TiRuO3 (R-3)

This crystal was modelled from TiVO3 (Cc; itself made from V2O3 by substitution) by replacing V by Ru, then relaxing it anew from a structure of space group R-3.

Structure relaxed by r2SCAN in the program VASP. Also run on that structure: G0W0@PBE (VASP). Relaxed separately: PBE (Quantum ESPRESSO) and local-orbital PBE+U (SIESTA; U = 2.5 eV on Ti 3d).

Computing times, on virtual CPUs of a shared server
Method | k-points | One run
r2SCAN (VASP) | 6×6×6 | not given
r2SCAN (GPAW) | 6×6×6 | 5.8 min on 8 CPUs
PBE (Quantum ESPRESSO) | 6×6×6 | not given
PBE+U (SIESTA) | 6×6×6 | not given
revTPSS (VASP) | 6×6×6 | not given
r2SCANh (VASP) | 3×3×3 | not given
G0W0@PBE (VASP) | 3×3×3 | not given
One run is the wall time to compute the 10-atom cell from scratch, at fixed geometry with those k-points, plus any analysis of its bands, orbitals and charges, which differs between methods.

The G0W0@PBE gap is rough, as its k-mesh is coarse.

Band gap (eV): r2SCAN gives 0.44, G0W0@PBE gives 0.87, PBE gives 0.18, PBE+U gives 0.44
Formation energy (eV/atom): r2SCAN gives −2.160, PBE gives −1.842
Volume per atom (Å³): r2SCAN gives 10.44, PBE gives 10.55, PBE+U gives 10.74
Harmonic-mean electron mass (m_e): r2SCAN gives 1.076

In r2SCAN the gap is indirect; the valence edge is mainly Ru d; the conduction edge is mainly Ti d and Ru d. The hybrid r2SCANh in the program VASP disagrees on the band gap, giving 1.29 eV.

At 0 K, the machine-learned potential SevenNet-l3i5 finds it unstable against strain. In r2SCAN another structure, of space group Cc, lies 109 meV/atom lower.

Trigonal, R-3 (No. 148, hexagonal axes), with a = 5.272 Å, c = 13.018 Å
O 18f (0.3402, 0.0154, 0.0859)
Ti 6c (0, 0, 0.1544)
Ru 6c (0, 0, 0.3409)